Relaxed structures: Fe4PtNi3

Films of Fe4PtNi3 with (11-20) faces were cut to different thicknesses. Each has the bulk's composition, and bare surfaces. The in-plane lattice was held at the bulk's, and all atoms relaxed.

Fe4PtNi3 (R3m), spin-polarized, relaxed in r2SCAN:
{"group": "R3m", "cell": {"a": 2.607, "c": 49.462}, "sites": [["Fe", "3a", 0, 0, 0.0003], ["Fe", "3a", 0, 0, 0.1226], ["Fe", "3a", 0, 0, 0.4982], ["Fe", "3a", 0, 0, 0.7475], ["Ni", "3a", 0, 0, 0.2541], ["Ni", "3a", 0, 0, 0.3742], ["Ni", "3a", 0, 0, 0.6271], ["Pt", "3a", 0, 0, 0.8761]]}

The (11-20) surface of Fe4PtNi3 (R3m), 3.8 Å film, spin-polarized, relaxed in PBEsol:
24
Lattice="16.5237 0.0001 0 -0.3969 4.4179 0 0 0 15.561" pbc="T T F"
Pt 5.955 2.491 6.4
Fe 7.957 4.073 6.54
Ni 3.936 0.937 6.645
Fe 10.14 2.013 6.599
Fe -0.2 2.268 6.643
Fe 12.129 3.578 6.642
Ni 14.434 0.708 6.664
Ni 1.689 3.805 6.668
Fe 0.014 0.056 7.781
Pt 6.173 0.27 7.781
Fe 12.332 1.348 7.781
Ni 1.875 1.625 7.781
Fe 8.093 1.95 7.781
Ni 14.23 2.913 7.781
Ni 3.767 3.132 7.781
Fe 9.97 4.184 7.781
Ni 14.434 0.708 8.897
Ni 3.936 0.937 8.916
Fe -0.2 2.268 8.918
Fe 12.129 3.578 8.919
Ni 1.689 3.805 8.893
Fe 10.14 2.013 8.962
Fe 7.957 4.073 9.022
Pt 5.955 2.491 9.161

The (11-20) surface of Fe4PtNi3 (R3m), 3.8 Å film, spin-polarized, relaxed in r2SCAN:
24
Lattice="16.5584 -0.0233 0 -0.404 4.4968 0 0 0 15.561" pbc="T T F"
Pt 5.951 2.526 6.38
Fe 7.951 4.127 6.504
Ni 3.936 0.932 6.646
Fe 10.163 2.022 6.567
Fe -0.202 2.329 6.625
Fe 12.168 3.641 6.614
Ni 14.467 0.719 6.669
Ni 1.709 3.829 6.67
Fe 0.023 0.077 7.781
Pt 6.182 0.262 7.781
Fe 12.343 1.38 7.781
Ni 1.884 1.617 7.781
Fe 8.082 1.99 7.781
Ni 14.26 2.966 7.781
Ni 3.776 3.171 7.781
Fe 9.979 4.254 7.781
Ni 14.467 0.719 8.892
Ni 3.936 0.932 8.915
Fe -0.202 2.329 8.936
Fe 12.168 3.641 8.947
Ni 1.709 3.829 8.891
Fe 10.163 2.022 8.994
Fe 7.951 4.127 9.057
Pt 5.951 2.526 9.181

The (11-20) surface of Fe4PtNi3 (R3m), 5.1 Å film, spin-polarized, relaxed in PBEsol:
32
Lattice="16.5237 0.0001 0 -0.3969 4.4179 0 0 0 16.8415" pbc="T T F"
Pt 5.996 2.496 6.359
Fe 7.984 4.141 6.507
Fe 10.237 1.797 6.577
Fe 12.081 3.629 6.633
Ni 3.937 0.938 6.743
Fe 16.3 2.3 6.676
Ni 14.409 0.75 6.778
Ni 1.647 3.842 6.793
Pt 6.2 0.28 7.676
Ni 1.861 1.635 7.708
Fe 8.159 1.967 7.698
Ni 14.177 2.964 7.697
Ni 3.765 3.123 7.707
Fe 9.979 4.013 7.733
Fe 16.491 0.085 7.798
Fe 12.315 1.383 7.764
Fe 16.292 2.294 9.044
Ni 14.376 0.755 9.145
Ni 3.964 0.914 9.134
Fe 10.177 1.804 9.108
Fe 12.117 3.592 9.077
Ni 1.663 3.844 9.133
Fe 7.96 4.176 9.143
Pt 6.002 2.489 9.166
Ni 1.845 1.633 10.049
Ni 14.211 2.959 10.063
Ni 3.738 3.147 10.098
Fe 16.498 0.092 10.165
Fe 12.28 1.42 10.209
Fe 8.182 1.932 10.335
Fe 10.038 4.006 10.264
Pt 6.195 0.287 10.482

The (11-20) surface of Fe4PtNi3 (R3m), 5.1 Å film, spin-polarized, relaxed in r2SCAN:
32
Lattice="16.5584 -0.0233 0 -0.404 4.4968 0 0 0 16.8415" pbc="T T F"
Pt 6.02 2.499 6.361
Fe 7.995 4.183 6.443
Fe 10.272 1.884 6.494
Fe 12.132 3.697 6.507
Fe 16.306 2.317 6.626
Ni 3.949 0.889 6.733
Ni 14.408 0.774 6.801
Ni 1.654 3.886 6.832
Ni 14.165 3.039 7.647
Pt 6.229 0.241 7.66
Fe 12.308 1.414 7.744
Ni 1.865 1.638 7.671
Fe 8.196 1.977 7.697
Ni 3.779 3.146 7.704
Fe 10.006 4.115 7.685
Fe 16.507 0.067 7.816
Fe 16.305 2.315 9.025
Ni 3.982 0.898 9.138
Fe 12.106 3.662 9.097
Fe 7.994 4.225 9.145
Ni 14.367 0.79 9.194
Fe 10.208 1.866 9.156
Pt 6.027 2.489 9.181
Ni 1.663 3.886 9.171
Ni 1.856 1.638 10.009
Ni 14.206 3.022 10.041
Ni 3.747 3.138 10.109
Fe 16.508 0.068 10.216
Fe 12.334 1.449 10.335
Fe 10.07 4.133 10.347
Fe 8.197 1.935 10.399
Pt 6.222 0.251 10.48

The (11-20) surface of Fe4PtNi3 (R3m), 6.4 Å film, spin-polarized, relaxed in PBEsol:
40
Lattice="16.5237 0.0001 0 -0.3969 4.4179 0 0 0 18.1221" pbc="T T F"
Pt 5.962 2.524 6.339
Fe 8.002 4.117 6.486
Fe 10.234 1.812 6.582
Ni 3.904 0.976 6.709
Fe 16.307 2.285 6.677
Fe 12.118 3.601 6.661
Ni 14.428 0.725 6.76
Ni 1.653 3.846 6.763
Pt 6.187 0.313 7.619
Fe 8.143 1.979 7.682
Fe 9.994 4.016 7.743
Fe 16.514 0.065 7.795
Fe 12.322 1.351 7.784
Ni 1.842 1.644 7.795
Ni 14.206 2.93 7.81
Ni 3.742 3.171 7.77
Ni 14.406 0.714 9.061
Ni 3.924 0.957 9.061
Fe 10.183 1.814 9.061
Fe 16.301 2.276 9.061
Pt 5.957 2.522 9.061
Fe 12.13 3.574 9.061
Ni 1.675 3.828 9.061
Fe 7.957 4.176 9.061
Fe 16.514 0.065 10.327
Fe 12.322 1.351 10.338
Ni 1.842 1.644 10.328
Ni 14.206 2.93 10.312
Fe 8.143 1.979 10.44
Ni 3.742 3.171 10.352
Fe 9.994 4.016 10.379
Pt 6.187 0.313 10.503
Ni 14.428 0.725 11.362
Ni 3.904 0.976 11.413
Fe 16.307 2.285 11.445
Ni 1.653 3.846 11.36
Fe 10.234 1.812 11.54
Fe 12.118 3.601 11.461
Fe 8.002 4.117 11.636
Pt 5.962 2.524 11.783

The (11-20) surface of Fe4PtNi3 (R3m), 6.4 Å film, spin-polarized, relaxed in r2SCAN:
40
Lattice="16.5584 -0.0233 0 -0.404 4.4968 0 0 0 18.1221" pbc="T T F"
Pt 5.907 2.573 6.346
Fe 7.994 4.193 6.432
Fe 10.268 1.862 6.53
Fe 16.344 2.29 6.618
Fe 12.195 3.608 6.586
Ni 3.892 0.983 6.676
Ni 14.469 0.703 6.754
Ni 1.651 3.906 6.761
Pt 6.211 0.325 7.613
Fe 12.354 1.337 7.746
Fe 8.147 2.029 7.658
Fe 10.017 4.106 7.685
Fe 16.547 0.035 7.768
Ni 1.823 1.658 7.785
Ni 14.252 2.943 7.804
Ni 3.732 3.23 7.758
Ni 14.432 0.692 9.061
Ni 3.923 0.972 9.061
Fe 10.193 1.865 9.061
Fe 16.34 2.276 9.061
Pt 5.955 2.572 9.061
Fe 12.156 3.588 9.061
Ni 1.699 3.866 9.061
Fe 7.974 4.273 9.061
Ni 1.823 1.658 10.337
Ni 14.252 2.943 10.318
Fe 16.547 0.035 10.354
Fe 12.354 1.337 10.377
Ni 3.732 3.23 10.364
Fe 10.017 4.106 10.437
Pt 6.211 0.325 10.509
Fe 8.147 2.029 10.464
Ni 14.469 0.703 11.368
Ni 3.892 0.983 11.446
Ni 1.651 3.906 11.361
Fe 16.344 2.29 11.504
Fe 12.195 3.608 11.536
Fe 10.268 1.862 11.592
Fe 7.994 4.193 11.69
Pt 5.907 2.573 11.777
